Relaxed structures: PbSe

Films of PbSe with (001) faces were cut to different thicknesses. Each has the bulk's composition, and bare surfaces. The in-plane lattice was held at the bulk's, and all atoms relaxed.

The (001) surface of PbSe (Fm-3m), 9.3 Å film, relaxed in PBE (GPAW):
6
Lattice="4.3897 0 0 0 4.3897 0 0 0 19.2138" pbc="T T F"
Se 0 0 6.564
Pb 2.195 2.195 6.636
Pb 0 0 9.607
Se 2.195 2.195 9.607
Se 0 0 12.65
Pb 2.195 2.195 12.577

The (001) surface of PbSe (Fm-3m), 9.3 Å film, relaxed in LDA (CP2K):
6
Lattice="4.2449 0 0 0 4.2449 0 0 0 19.2138" pbc="T T F"
Se 0 0 6.666
Pb 2.122 2.122 6.726
Pb 0 0 9.607
Se 2.122 2.122 9.607
Se 0 0 12.548
Pb 2.122 2.122 12.487

The (001) surface of PbSe (Fm-3m), 12.4 Å film, relaxed in PBE (GPAW):
8
Lattice="4.3897 0 0 0 4.3897 0 0 0 22.3206" pbc="T T F"
Se 0 0 6.544
Pb 2.195 2.195 6.619
Pb 0 0 9.439
Se 2.195 2.195 9.489
Se 0 0 12.831
Pb 2.195 2.195 12.882
Pb 0 0 15.702
Se 2.195 2.195 15.777

The (001) surface of PbSe (Fm-3m), 12.4 Å film, relaxed in LDA (CP2K):
8
Lattice="4.2449 0 0 0 4.2449 0 0 0 22.3206" pbc="T T F"
Se 0 0 6.705
Pb 2.122 2.122 6.796
Pb 0 0 9.53
Se 2.122 2.122 9.595
Se 0 0 12.725
Pb 2.122 2.122 12.791
Pb 0 0 15.525
Se 2.122 2.122 15.616

The (001) surface of PbSe (Fm-3m), 15.5 Å film, relaxed in PBE (GPAW):
10
Lattice="4.3897 0 0 0 4.3897 0 0 0 25.4275" pbc="T T F"
Se 0 0 6.567
Pb 2.195 2.195 6.644
Pb 0 0 9.527
Se 2.195 2.195 9.562
Se 0 0 12.714
Pb 2.195 2.195 12.714
Pb 0 0 15.9
Se 2.195 2.195 15.866
Pb 2.195 2.195 18.783
Se 0 0 18.861

The (001) surface of PbSe (Fm-3m), 15.5 Å film, relaxed in LDA (CP2K):
10
Lattice="4.2449 0 0 0 4.2449 0 0 0 25.4275" pbc="T T F"
Se 0 0 6.773
Pb 2.122 2.122 6.844
Pb 0 0 9.644
Se 2.122 2.122 9.678
Se 0 0 12.714
Pb 2.122 2.122 12.714
Se 2.122 2.122 15.749
Pb 0 0 15.783
Pb 2.122 2.122 18.584
Se 0 0 18.655

The (001) surface of PbSe (Fm-3m), 18.6 Å film, relaxed in PBE (GPAW):
12
Lattice="4.3897 0 0 0 4.3897 0 0 0 28.5344" pbc="T T F"
Se 0 0 6.537
Pb 2.195 2.195 6.615
Pb 0 0 9.455
Se 2.195 2.195 9.502
Se 0 0 12.764
Pb 2.195 2.195 12.795
Pb 0 0 15.739
Se 2.195 2.195 15.771
Se 0 0 19.033
Pb 2.195 2.195 19.08
Pb 0 0 21.919
Se 2.195 2.195 21.998

The (001) surface of PbSe (Fm-3m), 18.6 Å film, relaxed in LDA (CP2K):
12
Lattice="4.2449 0 0 0 4.2449 0 0 0 28.5344" pbc="T T F"
Se 0 0 6.808
Pb 2.122 2.122 6.894
Pb 0 0 9.655
Se 2.122 2.122 9.709
Se 0 0 12.794
Pb 2.122 2.122 12.829
Pb 0 0 15.705
Se 2.122 2.122 15.741
Se 0 0 18.826
Pb 2.122 2.122 18.879
Pb 0 0 21.641
Se 2.122 2.122 21.726
